Magnetic moments of Ag5CrNi4O10 (P-1)

The starting structure is that of Li5Ti2Ni3O10 (P-1), with the Ni on one of its sites replaced by Cr, Ti replaced by Ni, and Li replaced by Ag.

VASP relaxed the atoms and the lattice in PBE+U, with PBE PAW potentials (O, Cr_pv, Ni_pv, Ag), a 520 eV cutoff, Gaussian smearing of 0.05 eV, U = 3.7 eV on Cr d, U = 6.2 eV on Ni d and 5×5×3 k-points along the computed cell's own vectors. r2SCAN was run once at that geometry, with no U, from the same starting spins. Its potential for Cr has the 3p shell in the core. The spins are collinear and spin–orbit coupling is left out, so no moment has an orbital part. An atom's moment is the part within a sphere round it, so the atoms' moments needn't add up to the cell's. In a test, such moments on V to Ni lay typically 0.2 to 0.4 μB from measured ordered moments. In a test, a search of spin orders like the one below ended with antiparallel spins for three in four known antiferromagnets, and with parallel ones for seven in eight ferromagnets.

Computing times, on virtual CPUs of a shared Intel Xeon server
Method | k-points | Work | Runs | Total CPU time
PBE+U (VASP) | 5×5×3 | 1 cell of 20 atoms, relaxed | 12 | 16 h
r2SCAN (VASP) | 5×5×3 | 1 cell of 20 atoms, fixed geometry | 1 | 81 min
A total includes any relaxation, mostly from another method's geometry, and further runs for band edges, spin states, other properties or references, whose cells and meshes can differ.

In a metal, r2SCAN tends to overstate moments. The PBE+U formation energy is against the pure elements, each relaxed by the same method but with no U on Cr or Ni. It includes the fitted corrections of Wang et al. (2021) that the Materials Project uses: −0.687 eV for each O, −1.999 eV for each Cr and −2.541 eV for each Ni. In a test on known compounds, such values lay typically 0.05 eV per atom from measured enthalpies, and over 0.18 in one case of ten. It doesn't show whether the crystal is stable against other compounds.

Property | Method and value
Net spin moment of the 20-atom cell | PBE+U gives 9.00 μB, r2SCAN gives 9.00 μB
Formation energy | PBE+U gives −0.896 eV/atom
Volume | PBE+U gives 11.35 Å³ per atom

In PBE+U the state given has parallel spins, and no gap or one of under 0.1 eV. Its spins started with sizes of 4 μB on Cr and 1 μB on Ni. The crystal was first relaxed from a start with parallel spins, and two other patterns of signs were then tried at that geometry. The first state is the one given. The nearest other had antiparallel spins that don't cancel, with a net moment of 3.00 μB for this cell, and lay 13 meV per atom of Cr or Ni above it. An order that wasn't tried may lie lower. The relaxation kept the symmetry of the atoms and their starting spins. Any distortions of under 0.02 Å were then averaged out.

The crystal is triclinic, P-1 (No. 2), with a = 5.373 Å, b = 5.445 Å, c = 8.353 Å, α = 76.9°, β = 74.8°, γ = 78.4°. These and the sites are of the conventional cell, and the computed one has 20 atoms.

Element | Site | Position | Spin moment in PBE+U (μB) | Spin moment in r2SCAN (μB)
O | 2i | 0.0626, 0.7775, 0.1177 | −0.04 | 0.04
O | 2i | 0.3074, 0.2306, 0.0669 | −0.05 | 0.02
O | 2i | 0.1147, 0.1857, 0.4957 | −0.04 | 0.03
O | 2i | 0.7928, 0.2844, 0.2062 | −0.10 | −0.06
O | 2i | 0.5242, 0.1663, 0.7001 | −0.04 | 0.01
Cr | 1c | 0, 1/2, 0 | 3.04 | 2.99
Ni | 2i | 0.1016, 0.0177, 0.2867 | 1.75 | 1.57
Ni | 2i | 0.7059, 0.0181, 0.0885 | 1.73 | 1.52
Ag | 2i | 0.2117, 0.4998, 0.5913 | −0.11 | −0.08
Ag | 2i | 0.3959, 0.5095, 0.2041 | −0.19 | −0.16
Ag | 1f | 1/2, 0, 1/2 | 0.04 | 0.08